Crystal record: SrVP2O8 (C2/m)

The starting structure is a calculated one from the Open Quantum Materials Database.

How was it computed?
r2SCAN: meta-GGA DFT (our DFT code), gave the structure
HSE06: hybrid DFT (our DFT code), relaxed for itself
PBEsol: plane-wave DFT (our DFT code), relaxed for itself

Computing times, on virtual CPUs of a shared AMD EPYC server
Method | k-points | One run
r2SCAN (our DFT code) | 8×8×5 | 3.4 min on 2 CPUs
PBEsol (our DFT code) | 8×8×5 | 1.9 min on 1 CPU
r2SCAN+D3(BJ)-ATM (our DFT code) | 8×8×5 | 75 s on 2 CPUs
TASK (VASP) | 8×8×5 | not given
HSE12s (our DFT code) | 3×3×2 | 90 s on 1 CPU
HSE06 (our DFT code) | 8×8×5 | 94 s on 12 CPUs
PBEsol+DMFT (w2dynamics) | 8×8×4 | not given
One run is the wall time to compute the 12-atom cell from scratch, at fixed geometry with those k-points, plus any analysis of its bands, orbitals and charges, which differs between methods. Semilocal runs correct the energies, forces and stresses of HSE12s (our DFT code) for a coarse k-mesh, and a single run's time leaves them out. DMFT's k-points and times are for primitive cells, which can have fewer atoms, and one run covers its bands and all the iterations of its loop.

The formation energy's elemental references include orthorhombic P. Bulk SrVP2O8 was computed with parallel spins. At its relaxed geometry under PBEsol, the lower of two antiparallel starts ends within 15 meV per magnetic atom, so the true order is left open.

Where are the atoms?
{"space_group": "C2/m (No. 12)", "abc_angstrom": [7.964, 5.199, 7.363], "angles": [90, 94.59, 90], "sites": [["O", "4i", 0.2273, 0, 0.5582], ["O", "4i", 0.6944, 0, 0.0968], ["O", "8j", 0.0244, 0.2558, 0.3073], ["P", "4i", 0.6313, 0, 0.2842], ["V", "2c", 0, 0, 0.5], ["Sr", "2a", 0, 0, 0]]}

What does the calculation predict?
Property | r2SCAN | HSE06 | PBEsol
Band gap (eV) | 0.69 | 2.85 | 0.00
Formation energy (eV/atom) | −2.759 | −2.688 | −2.585
Spin moment per atom (μB) | 0.08 | 0.08 | 0.08
Volume per atom (Å³) | 12.66 | 12.79 | 12.59

In r2SCAN the valence edge is mainly V d and O p; the conduction edge is mainly V d. The hybrid HSE12s in our DFT code disagrees on the band gap, giving 3.69 eV. Dynamical mean-field theory (PBEsol+DMFT in w2dynamics; U = 5.8 eV and J = 0.64 eV on V d; a static U of 8 eV on O p and 2 eV on P p) describes the paramagnet at 600 K. Such results depend on U and J, and a gap is typically 0.6 eV off. The paramagnet is an insulator, whose states are 82% V d just below the gap and 86% just above. It has a gap of about 0.5 eV and unscreened d moments of up to 1.0 μB.

What is known of its stability?
At 0 K, r2SCAN finds no imaginary vibration at the zone centre, though the machine-learned potential PET-OMat-S finds a vibration that is very soft or unstable.